Relaxed structures: Sn2Cd2Se3Te

Biaxial strain was applied to Sn2Cd2Se3Te in the (001) plane. Positive strain is tensile. Indices refer to the conventional cell of the ordered crystal (Pmmm). On the tetragonal axes of the simpler crystal in which Se and Te aren't told apart, (001) is of the type {100}. The atoms and the rest of the lattice relaxed, so that the only stress is the imposed one.

Sn2Cd2Se3Te (Pmmm), +0.75% biaxial strain in the (001) plane, relaxed in PBE (VASP):
{"group": "Pmmm", "cell": {"a": 4.28, "b": 5.979, "c": 8.495}, "sites": [["Cd", "1a", 0, 0, 0], ["Cd", "1c", 0, 0, 0.5], ["Se", "1e", 0, 0.5, 0], ["Se", "2s", 0.5, 0, 0.2408], ["Sn", "2t", 0.5, 0.5, 0.2354], ["Te", "1g", 0, 0.5, 0.5]]}

Sn2Cd2Se3Te (Pmmm), +1.5% biaxial strain in the (001) plane, relaxed in PBE (VASP):
{"group": "Pmmm", "cell": {"a": 4.312, "b": 6.024, "c": 8.437}, "sites": [["Cd", "1a", 0, 0, 0], ["Cd", "1c", 0, 0, 0.5], ["Se", "1e", 0, 0.5, 0], ["Se", "2s", 0.5, 0, 0.2412], ["Sn", "2t", 0.5, 0.5, 0.2353], ["Te", "1g", 0, 0.5, 0.5]]}

Sn2Cd2Se3Te (Pmmm), +2.25% biaxial strain in the (001) plane, relaxed in PBE (VASP):
{"group": "Pmmm", "cell": {"a": 4.344, "b": 6.068, "c": 8.379}, "sites": [["Cd", "1a", 0, 0, 0], ["Cd", "1c", 0, 0, 0.5], ["Se", "1e", 0, 0.5, 0], ["Se", "2s", 0.5, 0, 0.2415], ["Sn", "2t", 0.5, 0.5, 0.2352], ["Te", "1g", 0, 0.5, 0.5]]}

Sn2Cd2Se3Te (Pmmm), +2.25% biaxial strain in the (001) plane, other dimensions held, relaxed in PBE (VASP):
{"group": "Pmmm", "cell": {"a": 4.344, "b": 6.068, "c": 8.551}, "sites": [["Cd", "1a", 0, 0, 0], ["Cd", "1c", 0, 0, 0.5], ["Se", "1e", 0, 0.5, 0], ["Se", "2s", 0.5, 0, 0.24], ["Sn", "2t", 0.5, 0.5, 0.235], ["Te", "1g", 0, 0.5, 0.5]]}
